Relaxed structures: ZrTi2Fe3

One point defect at a time was put into ZrTi2Fe3: Ti vacancy; Fe vacancy (next to 6 Fe, 4 Ti and 4 Zr). The perfect cell has 54 atoms. Its lattice was held, and the atoms relaxed.

ZrTi2Fe3 (P4/mmm), relaxed in r2SCAN:
{"group": "P4/mmm", "cell": {"a": 3.01, "c": 9.07}, "sites": [["Fe", "1d", 0.5, 0.5, 0.5], ["Fe", "2h", 0.5, 0.5, 0.1821], ["Ti", "2g", 0, 0, 0.3393], ["Zr", "1a", 0, 0, 0]]}

ZrTi2Fe3 (P4/mmm), relaxed in r2SCAN+rVV10:
{"group": "P4/mmm", "cell": {"a": 3.001, "c": 9.046}, "sites": [["Fe", "1d", 0.5, 0.5, 0.5], ["Fe", "2h", 0.5, 0.5, 0.1822], ["Ti", "2g", 0, 0, 0.3393], ["Zr", "1a", 0, 0, 0]]}

A neutral Ti vacancy in ZrTi2Fe3 (P4/mmm), 54-atom cell, relaxed in r2SCAN:
{"group": "P4mm", "cell": {"a": 9.03, "c": 9.07}, "sites": [["Fe", "1b", 0.5, 0.5, 0.1812], ["Fe", "1b", 0.5, 0.5, 0.4997], ["Fe", "1b", 0.5, 0.5, 0.8184], ["Fe", "4d", 0.1652, 0.1652, 0.8197], ["Fe", "4d", 0.1717, 0.1717, 0.5029], ["Fe", "4d", 0.1721, 0.1721, 0.179], ["Fe", "4f", 0.166, 0.5, 0.4994], ["Fe", "4f", 0.1661, 0.5, 0.8186], ["Fe", "4f", 0.1661, 0.5, 0.1819], ["Ti", "1a", 0, 0, 0.6487], ["Ti", "4d", 0.3324, 0.3324, 0.6595], ["Ti", "4d", 0.3326, 0.3326, 0.339], ["Ti", "4e", 0, 0.3251, 0.3394], ["Ti", "4e", 0, 0.3322, 0.6594], ["Zr", "1a", 0, 0, 0.0155], ["Zr", "4d", 0.3331, 0.3331, 0.9999], ["Zr", "4e", 0, 0.3324, 0.0006]]}

A neutral Ti vacancy in ZrTi2Fe3 (P4/mmm), 54-atom cell, relaxed in PBEsol:
{"group": "P4mm", "cell": {"a": 8.945, "c": 9.012}, "sites": [["Fe", "1b", 0.5, 0.5, 0.182], ["Fe", "1b", 0.5, 0.5, 0.4996], ["Fe", "1b", 0.5, 0.5, 0.8178], ["Fe", "4d", 0.165, 0.165, 0.8188], ["Fe", "4d", 0.1708, 0.1708, 0.5023], ["Fe", "4d", 0.1713, 0.1713, 0.1806], ["Fe", "4f", 0.1657, 0.5, 0.4993], ["Fe", "4f", 0.1659, 0.5, 0.183], ["Fe", "4f", 0.166, 0.5, 0.8177], ["Ti", "1a", 0, 0, 0.6483], ["Ti", "4d", 0.3325, 0.3325, 0.6593], ["Ti", "4d", 0.3326, 0.3326, 0.3392], ["Ti", "4e", 0, 0.3254, 0.3395], ["Ti", "4e", 0, 0.3322, 0.6595], ["Zr", "1a", 0, 0, 0.0146], ["Zr", "4d", 0.3331, 0.3331, 0.9998], ["Zr", "4e", 0, 0.3324, 0.0007]]}

A neutral Ti vacancy in ZrTi2Fe3 (P4/mmm), 54-atom cell, relaxed in r2SCAN+rVV10:
{"group": "P4mm", "cell": {"a": 9.004, "c": 9.046}, "sites": [["Fe", "1b", 0.5, 0.5, 0.1812], ["Fe", "1b", 0.5, 0.5, 0.4997], ["Fe", "1b", 0.5, 0.5, 0.8184], ["Fe", "4d", 0.1652, 0.1652, 0.8196], ["Fe", "4d", 0.1714, 0.1714, 0.5028], ["Fe", "4d", 0.1719, 0.1719, 0.1791], ["Fe", "4f", 0.1659, 0.5, 0.4994], ["Fe", "4f", 0.1661, 0.5, 0.8186], ["Fe", "4f", 0.1661, 0.5, 0.182], ["Ti", "1a", 0, 0, 0.6485], ["Ti", "4d", 0.3325, 0.3325, 0.6595], ["Ti", "4d", 0.3326, 0.3326, 0.3391], ["Ti", "4e", 0, 0.325, 0.3394], ["Ti", "4e", 0, 0.3322, 0.6595], ["Zr", "1a", 0, 0, 0.0155], ["Zr", "4d", 0.3331, 0.3331, 0.9999], ["Zr", "4e", 0, 0.3324, 0.0006]]}

A neutral Fe vacancy (next to 6 Fe, 4 Ti and 4 Zr) in ZrTi2Fe3 (P4/mmm), 54-atom cell, relaxed in r2SCAN (doubtful: the result may have an error that comes from the set-up or the analysis):
{"group": "P4mm", "cell": {"a": 9.03, "c": 9.07}, "sites": [["Fe", "1a", 0, 0, 0.5015], ["Fe", "1a", 0, 0, 0.8155], ["Fe", "4d", 0.3325, 0.3325, 0.8193], ["Fe", "4d", 0.3329, 0.3329, 0.4996], ["Fe", "4d", 0.3332, 0.3332, 0.1815], ["Fe", "4e", 0, 0.3331, 0.8183], ["Fe", "4e", 0, 0.3332, 0.4998], ["Fe", "4e", 0, 0.3364, 0.1816], ["Ti", "1b", 0.5, 0.5, 0.3386], ["Ti", "1b", 0.5, 0.5, 0.6604], ["Ti", "4d", 0.1631, 0.1631, 0.336], ["Ti", "4d", 0.1665, 0.1665, 0.6609], ["Ti", "4f", 0.1662, 0.5, 0.6604], ["Ti", "4f", 0.1666, 0.5, 0.3391], ["Zr", "1b", 0.5, 0.5, 0.0002], ["Zr", "4d", 0.1629, 0.1629, 0.0042], ["Zr", "4f", 0.1667, 0.5, 0.9996]]}

A neutral Fe vacancy (next to 6 Fe, 4 Ti and 4 Zr) in ZrTi2Fe3 (P4/mmm), 54-atom cell, relaxed in PBEsol (doubtful: the result may have an error that comes from the set-up or the analysis):
{"group": "P4mm", "cell": {"a": 8.945, "c": 9.012}, "sites": [["Fe", "1a", 0, 0, 0.5009], ["Fe", "1a", 0, 0, 0.8154], ["Fe", "4d", 0.3325, 0.3325, 0.8185], ["Fe", "4d", 0.3327, 0.3327, 0.4996], ["Fe", "4d", 0.3332, 0.3332, 0.1826], ["Fe", "4e", 0, 0.333, 0.8176], ["Fe", "4e", 0, 0.333, 0.4996], ["Fe", "4e", 0, 0.3357, 0.1822], ["Ti", "1b", 0.5, 0.5, 0.3388], ["Ti", "1b", 0.5, 0.5, 0.6603], ["Ti", "4d", 0.1634, 0.1634, 0.3364], ["Ti", "4d", 0.1665, 0.1665, 0.6608], ["Ti", "4f", 0.1663, 0.5, 0.6604], ["Ti", "4f", 0.1667, 0.5, 0.3393], ["Zr", "1b", 0.5, 0.5, 0.0003], ["Zr", "4d", 0.1632, 0.1632, 0.0037], ["Zr", "4f", 0.1668, 0.5, 0.9996]]}

A neutral Fe vacancy (next to 6 Fe, 4 Ti and 4 Zr) in ZrTi2Fe3 (P4/mmm), 54-atom cell, relaxed in r2SCAN+rVV10 (doubtful: the result may have an error that comes from the set-up or the analysis):
{"group": "P4mm", "cell": {"a": 9.004, "c": 9.046}, "sites": [["Fe", "1a", 0, 0, 0.5015], ["Fe", "1a", 0, 0, 0.8153], ["Fe", "4d", 0.3324, 0.3324, 0.8193], ["Fe", "4d", 0.3329, 0.3329, 0.4996], ["Fe", "4d", 0.3332, 0.3332, 0.1815], ["Fe", "4e", 0, 0.3331, 0.8183], ["Fe", "4e", 0, 0.3331, 0.4998], ["Fe", "4e", 0, 0.3364, 0.1816], ["Ti", "1b", 0.5, 0.5, 0.3386], ["Ti", "1b", 0.5, 0.5, 0.6604], ["Ti", "4d", 0.163, 0.163, 0.3359], ["Ti", "4d", 0.1666, 0.1666, 0.6609], ["Ti", "4f", 0.1662, 0.5, 0.6604], ["Ti", "4f", 0.1666, 0.5, 0.3391], ["Zr", "1b", 0.5, 0.5, 0.0002], ["Zr", "4d", 0.1628, 0.1628, 0.0043], ["Zr", "4f", 0.1667, 0.5, 0.9996]]}
